Relaxed structures: Nb3W4Mo

The Nb and Mo atoms of Nb3W4Mo were arranged in different patterns on the sites that they share. All patterns used one cell of 16 atoms with 8 of these sites, and the atoms and the lattice relaxed.

Nb3W4Mo (I4/mmm), I4/mmm order with 50% unlike pairs, relaxed in PBEsol (Quantum ESPRESSO):
{"group": "I4/mmm", "cell": {"a": 4.503, "c": 25.538}, "sites": [["Mo", "4e", 0, 0, 0.1881], ["Nb", "4e", 0, 0, 0.0631], ["Nb", "4e", 0, 0, 0.312], ["Nb", "4e", 0, 0, 0.4372], ["W", "4c", 0, 0.5, 0], ["W", "4d", 0, 0.5, 0.25], ["W", "8g", 0, 0.5, 0.1266]]}

Nb3W4Mo (I4/mmm), I4/mmm order with 42% unlike pairs, relaxed in r2SCAN (VASP):
{"group": "I4/mmm", "cell": {"a": 4.537, "c": 25.735}, "sites": [["Mo", "4e", 0, 0, 0.4379], ["Nb", "4e", 0, 0, 0.0618], ["Nb", "4e", 0, 0, 0.1866], ["Nb", "4e", 0, 0, 0.3125], ["W", "4c", 0, 0.5, 0], ["W", "4d", 0, 0.5, 0.25], ["W", "8g", 0, 0.5, 0.1234]]}

Nb3W4Mo (I4/mmm), I4/mmm order with 42% unlike pairs, relaxed in PBEsol (Quantum ESPRESSO):
{"group": "I4/mmm", "cell": {"a": 4.503, "c": 25.539}, "sites": [["Mo", "4e", 0, 0, 0.4379], ["Nb", "4e", 0, 0, 0.0619], ["Nb", "4e", 0, 0, 0.1867], ["Nb", "4e", 0, 0, 0.3126], ["W", "4c", 0, 0.5, 0], ["W", "4d", 0, 0.5, 0.25], ["W", "8g", 0, 0.5, 0.1234]]}
